Crystal record: TiSbSe2Te2 (Pm)

TiSbSe2Te2 was built from TiNbSe2Te2 (Pm; itself made from TiTe2 by substitution) by replacing Nb by Sb.

Structure relaxed by PBE in the program VASP. Relaxed separately: the machine-learned potential MACE-MPA-0.

Computing times, on virtual CPUs of a shared server
Method | k-points | One run
PBE (VASP) | 7×11×6 | 2.9 min on 2 CPUs
r2SCAN (VASP) | 7×11×6 | 4.5 min on 4 CPUs
MACE-MPA-0 | n/a | under 1 s on 1 CPU
One run is the wall time to compute the 6-atom cell from scratch, at fixed geometry with those k-points, plus any analysis of its bands, orbitals and charges, which differs between methods.

The density of states is a broadened average over interpolated bands, and can be 20% or more from the value at the Fermi level itself.

Method | Formation energy (eV/atom) | Volume per atom (Å³) | Bulk modulus (GPa) | Density of states at E_F (states/eV per atom)
PBE | −0.494 | 30.47 | n/a | 0.38
MACE-MPA-0 | −0.541 | 30.78 | 14 | n/a

It has no band gap in PBE, and the states at the Fermi level are mainly Te p, Ti d and Se p.

At 0 K, MACE-MPA-0 finds no imaginary vibration in a supercell of 24 atoms.

The crystal is monoclinic, Pm (No. 6), with a = 6.924 Å, b = 3.752 Å, c = 7.042 Å, β = 92.3°. Its sites are Ti 1b (0.019, 1/2, 0.482); Se 1b (0.771, 1/2, 0.202), 1a (0.219, 0, 0.353); Sb 1a (0.984, 0, 0.005); Te 1a (0.755, 0, 0.642), 1b (0.252, 1/2, 0.816).